Relaxed structures from a DFT study of 2H-MoSe2 (P63/mmc) with Br on 6.25% of the Se sites (2.0×10²¹ cm⁻³); bulk layered crystal, periodic array of neutral dopants, at the undoped r2SCAN+rVV10 lattice

They can include metastable forms, forms that only their symmetry keeps from distorting, and reference structures, such as a clean host or a free molecule. Many lattices were held, and may come from another functional.

A doped cell at another concentration (1 Br, 24 Mo and 47 Se atoms, net moment 0.4 μB), relaxed in r2SCAN+rVV10 on the undoped crystal's lattice:
72
Lattice="9.916 -5.725 0 0 -11.45 0 0 0 -13.0926" pbc="T T T"
Se 6.611 -13.362 -11.48
Se 1.653 -10.5 -11.481
Se 4.958 -10.5 -11.479
Se 8.264 -10.5 -11.479
Se 0 -7.638 -11.481
Se 3.305 -7.637 -11.479
Se 6.611 -7.638 -11.479
Se 1.653 -4.775 -11.479
Se 4.958 -4.775 -11.479
Se 8.264 -4.775 -11.481
Se 0 -1.912 -11.48
Se 3.306 -1.913 -11.479
Mo 4.958 -12.409 -9.818
Mo 8.263 -12.409 -9.819
Mo 0 -9.546 -9.82
Mo 3.305 -9.546 -9.819
Mo 6.611 -9.546 -9.818
Mo 1.653 -6.684 -9.818
Mo 4.958 -6.683 -9.818
Mo 8.264 -6.683 -9.819
Mo 0 -3.821 -9.818
Mo 3.306 -3.821 -9.818
Mo 6.611 -3.821 -9.819
Mo 1.652 -0.958 -9.819
Se 6.611 -13.363 -8.158
Se 1.653 -10.501 -8.159
Se 4.958 -10.5 -8.157
Se 8.263 -10.5 -8.157
Se 0 -7.636 -8.159
Se 3.305 -7.638 -8.157
Se 6.611 -7.638 -8.157
Se 1.653 -4.775 -8.157
Se 4.958 -4.775 -8.157
Se 8.263 -4.775 -8.159
Se 0 -1.912 -8.157
Se 3.305 -1.913 -8.158
Br 0 -9.532 -5.036
Se 1.664 -12.409 -4.936
Se 4.968 -12.402 -4.927
Se 8.257 -12.381 -4.937
Se 3.322 -9.537 -4.936
Se 6.611 -9.534 -4.93
Se 1.659 -6.655 -4.936
Se 4.948 -6.677 -4.927
Se 8.252 -6.684 -4.936
Se 0 -3.798 -4.928
Se 3.305 -3.809 -4.93
Se 6.594 -3.813 -4.937
Mo 3.308 -13.351 -3.269
Mo 6.626 -13.359 -3.269
Mo 1.686 -10.506 -3.272
Mo 4.959 -10.489 -3.269
Mo 8.265 -10.487 -3.269
Mo -0.001 -7.59 -3.275
Mo 3.291 -7.634 -3.268
Mo 6.608 -7.626 -3.269
Mo 1.651 -4.762 -3.269
Mo 4.957 -4.765 -3.269
Mo 8.231 -4.781 -3.273
Mo 0 -1.884 -3.268
Se 1.661 -12.39 -1.603
Se 4.967 -12.401 -1.609
Se 8.274 -12.394 -1.604
Se 0 -9.535 -1.647
Se 3.304 -9.544 -1.603
Se 6.611 -9.534 -1.604
Se 1.642 -6.669 -1.604
Se 4.949 -6.676 -1.608
Se 8.256 -6.665 -1.604
Se 0 -3.8 -1.609
Se 3.305 -3.809 -1.604
Se 6.613 -3.819 -1.603

A doped cell (Mo8Se15Br), relaxed in r2SCAN+rVV10 on the undoped crystal's lattice:
{"group": "P3m1", "cell": {"a": 6.611, "c": 13.093}, "sites": [["Br", "1b", "1/3", "2/3", 0.3856], ["Mo", "1a", 0, 0, 0.2495], ["Mo", "1b", "1/3", "2/3", 0.75], ["Mo", "3d", 0.3332, 0.1666, 0.7501], ["Mo", "3d", 0.5036, 0.0072, 0.2496], ["Se", "1a", 0, 0, 0.6231], ["Se", "1a", 0, 0, 0.877], ["Se", "1b", "1/3", "2/3", 0.1254], ["Se", "3d", 0.0001, 0.5001, 0.877], ["Se", "3d", 0.3323, 0.1661, 0.3771], ["Se", "3d", 0.3351, 0.1675, 0.1221], ["Se", "3d", 0.5001, 0.0002, 0.6232]]}
